Relaxed structures: Zr3S2Se3Te

Sheets with different numbers of layers were taken from layered Zr3S2Se3Te, stacked as in the bulk. Each sheet stands free in vacuum, and its atoms and in-plane lattice relaxed.

Zr3S2Se3Te (Cm), relaxed in HSE06+D3 (VASP):
{"group": "Cm", "cell": {"a": 14.507, "b": 3.769, "c": 9.041, "beta": 107.11}, "sites": [["S", "2a", 0.1274, 0.5, 0.032], ["S", "2a", 0.3767, 0, 0.9656], ["Se", "2a", 0.0308, 0, 0.3044], ["Se", "2a", 0.3024, 0, 0.3595], ["Se", "2a", 0.4713, 0.5, 0.6918], ["Te", "2a", 0.1856, 0.5, 0.6537], ["Zr", "2a", 0.0009, 0, 0.9999], ["Zr", "2a", 0.1666, 0.5, 0.3231], ["Zr", "2a", 0.3384, 0, 0.6702]]}

Zr3S2Se3Te (Cm), relaxed in rVV10 (our DFT code):
{"group": "Cm", "cell": {"a": 14.353, "b": 3.805, "c": 8.997, "beta": 105.36}, "sites": [["S", "2a", 0.129, 0.5, 0.0278], ["S", "2a", 0.3731, 0, 0.9692], ["Se", "2a", 0.0282, 0, 0.3096], ["Se", "2a", 0.3067, 0, 0.3552], ["Se", "2a", 0.4743, 0.5, 0.6888], ["Te", "2a", 0.1822, 0.5, 0.6564], ["Zr", "2a", 0.1679, 0.5, 0.3203], ["Zr", "2a", 0.3391, 0, 0.6706], ["Zr", "2a", 0.4996, 0.5, 0.0019]]}

A sheet of Zr3S2Se3Te (Cm), 1 layer, relaxed in HSE06+D3 (VASP):
9
Lattice="3.7752 0 0 -1.8876 9.8014 0 0 0 16.466" pbc="T T F"
Te 1.888 5.45 6.499
Se 0 2.139 6.776
S 0 8.749 6.998
Zr 0 0.005 8.378
Zr 1.888 3.201 8.378
Zr 0 6.593 8.373
S 1.888 1.087 9.77
Se 0 4.357 9.886
Se 1.888 7.625 9.951

A sheet of Zr3S2Se3Te (Cm), 1 layer, relaxed in rVV10 (our DFT code):
9
Lattice="3.8097 0 0 -1.9048 9.9148 0 0 0 16.466" pbc="T T F"
Te 1.905 5.504 6.466
Se 0 2.169 6.742
S 0 8.846 6.973
Zr 0 0.008 8.366
Zr 1.905 3.232 8.393
Zr 0 6.675 8.379
S 1.905 1.095 9.788
Se 0 4.413 9.918
Se 1.905 7.717 9.981

A sheet of Zr3S2Se3Te (Cm), 1 layer, relaxed in r2SCAN+D3(BJ) (our DFT code):
9
Lattice="3.7886 0 0 -1.8943 9.8383 0 0 0 16.466" pbc="T T F"
Te 1.894 5.47 6.497
Se 0 2.145 6.774
S 0 8.781 6.998
Zr 0 0.006 8.378
Zr 1.894 3.212 8.376
Zr 0 6.619 8.377
S 1.894 1.092 9.771
Se 0 4.373 9.883
Se 1.894 7.654 9.952

A sheet of Zr3S2Se3Te (Cm), 2 layers, relaxed in HSE06+D3 (VASP):
18
Lattice="3.7717 0 0 -1.8859 9.7942 0 0 0 22.7482" pbc="T T F"
Te 1.886 5.465 6.414
Se 0 2.175 6.705
S 0 8.779 6.914
Zr 0 0.039 8.295
Zr 1.886 3.232 8.315
Zr 0 6.617 8.279
S 1.886 1.116 9.698
Se 0 4.393 9.816
Se 1.886 7.644 9.856
Te 0 8.847 12.889
Se 1.886 5.543 13.131
S 0 2.331 13.34
Zr 1.886 3.399 14.712
Zr 0 6.593 14.744
Zr 0 0.192 14.752
S 0 4.471 16.116
Se 1.886 1.24 16.319
Se 1.886 7.745 16.258

A sheet of Zr3S2Se3Te (Cm), 2 layers, relaxed in rVV10 (our DFT code):
18
Lattice="3.8064 0 0 -1.9032 9.9127 0 0 0 22.7482" pbc="T T F"
Te 1.903 5.505 6.45
Se 0 2.21 6.756
S 0 8.881 6.962
Zr 0 6.696 8.347
Zr 0 0.042 8.353
Zr 1.903 3.26 8.424
S 1.903 1.118 9.801
Se 0 4.455 9.938
Se 1.903 7.73 9.95
Te 0 8.958 12.798
Se 1.903 5.621 13.012
S 0 2.352 13.224
Zr 1.903 3.445 14.608
Zr 0 0.207 14.698
Zr 0 6.668 14.685
S 0 4.518 16.047
Se 1.903 7.844 16.218
Se 1.903 1.275 16.281

A sheet of Zr3S2Se3Te (Cm), 2 layers, relaxed in r2SCAN+D3(BJ) (our DFT code):
18
Lattice="3.7834 0 0 -1.8917 9.8301 0 0 0 22.7482" pbc="T T F"
Te 1.892 5.476 6.482
Se 0 2.183 6.783
S 0 8.811 6.988
Zr 0 6.639 8.35
Zr 0 0.04 8.369
Zr 1.892 3.241 8.398
S 1.892 1.119 9.78
Se 0 4.411 9.895
Se 1.892 7.666 9.923
Te 0 8.885 12.827
Se 1.892 5.569 13.049
S 0 2.334 13.254
Zr 1.892 3.414 14.622
Zr 0 0.197 14.693
Zr 0 6.616 14.673
S 0 4.483 16.033
Se 1.892 1.257 16.249
Se 1.892 7.772 16.186
